Relaxed structures: Y3Co2Zn

Films of Y3Co2Zn with (110) faces were cut to different thicknesses. Each has the bulk's composition, and bare surfaces. The in-plane lattice was held at the bulk's, and all atoms relaxed.

The (110) surface of Y3Co2Zn (P4/mmm), 4.7 Å film, spin-polarized, relaxed in PBEsol (VASP):
12
Lattice="10.3068 0 0 0 4.7214 0 0 0 15.3605" pbc="T T F"
Y 3.391 2.361 6.282
Y 6.916 2.361 6.282
Y 0 2.361 6.409
Zn 5.153 0 6.755
Co 1.855 0 7.209
Co 8.452 0 7.209
Co 1.855 2.361 8.151
Co 8.452 2.361 8.151
Zn 5.153 2.361 8.606
Y 0 0 8.951
Y 3.391 0 9.078
Y 6.916 0 9.078

The (110) surface of Y3Co2Zn (P4/mmm), 7.1 Å film, spin-polarized, relaxed in PBEsol (VASP):
18
Lattice="10.3068 0 0 0 4.7214 0 0 0 17.7209" pbc="T T F"
Y 0 2.361 6.526
Y 3.239 2.361 6.461
Y 7.068 2.361 6.461
Zn 5.153 0 6.636
Co 1.697 0 6.791
Co 8.609 0 6.791
Y 0 0 8.86
Y 3.233 0 8.86
Y 7.074 0 8.86
Co 1.671 2.361 8.86
Zn 5.153 2.361 8.86
Co 8.636 2.361 8.86
Co 1.697 0 10.93
Co 8.609 0 10.93
Zn 5.153 0 11.085
Y 0 2.361 11.195
Y 3.239 2.361 11.26
Y 7.068 2.361 11.26

The (110) surface of Y3Co2Zn (P4/mmm), 9.4 Å film, spin-polarized, relaxed in PBEsol (VASP):
24
Lattice="10.3068 0 0 0 4.7214 0 0 0 20.0814" pbc="T T F"
Y 3.237 2.361 6.406
Y 7.07 2.361 6.406
Y 0 2.361 6.498
Zn 5.153 0 6.676
Co 1.698 0 6.881
Co 8.609 0 6.881
Co 1.691 2.361 8.661
Zn 5.153 2.361 8.657
Co 8.616 2.361 8.661
Y 0 0 8.928
Y 3.254 0 8.904
Y 7.053 0 8.904
Y 0 2.361 11.154
Y 3.254 2.361 11.178
Y 7.053 2.361 11.178
Co 1.691 0 11.42
Zn 5.153 0 11.424
Co 8.616 0 11.42
Co 1.698 2.361 13.201
Co 8.609 2.361 13.201
Zn 5.153 2.361 13.406
Y 0 0 13.583
Y 3.237 0 13.675
Y 7.07 0 13.675
